CoZrNi2Si4 (Pmm2)

CoZrNi2Si4 was built from CoPtNi2Si4 (Pmm2; itself made from NiSi by substitution) by replacing Pt by Zr.

Structure relaxed by PBEsol in the program VASP.

Computing times, on virtual CPUs of a shared AMD EPYC server
Method | k-points | One run
PBEsol (VASP) | 12×12×4 | 2.9 min on 2 CPUs
r2SCAN (VASP) | 12×12×4 | 6.2 min on 4 CPUs
OFR2 (VASP) | 12×12×4 | 2.9 min on 4 CPUs
One run is the wall time to compute the 8-atom cell from scratch, at fixed geometry with those k-points, plus any analysis of its bands, orbitals and charges, which differs between methods.

The properties listed below are for a state with no moment on Co or Ni. The density of states is a broadened average over interpolated bands, and can be 20% or more from the value at the Fermi level itself.

data_CoZrNi2Si4
_symmetry_space_group_name_H-M 'Pmm2'
_symmetry_Int_Tables_number 25
_cell_length_a 2.979
_cell_length_b 3.213
_cell_length_c 10.648
_cell_angle_alpha 90
_cell_angle_beta 90
_cell_angle_gamma 90
loop_
_atom_site_label
_atom_site_fract_x
_atom_site_fract_y
_atom_site_fract_z
Si1 0 0 0.9729
Si2 0.5 0.5 0.5466
Si3 0 0 0.4076
Si4 0.5 0.5 0.1076
Co1 0.5 0.5 0.3295
Ni1 0 0 0.6318
Ni2 0 0 0.1876
Zr1 0.5 0.5 0.8164

Property | PBEsol
Formation energy (eV/atom) | −0.525
Volume per atom (Å³) | 12.74
Density of states at E_F (states/eV per atom) | 0.51

It has no band gap in PBEsol, and the states at the Fermi level are mainly Co d and Ni d.

The machine-learned potential PET-OMat-S relaxes the crystal into a higher symmetry, or very nearly so.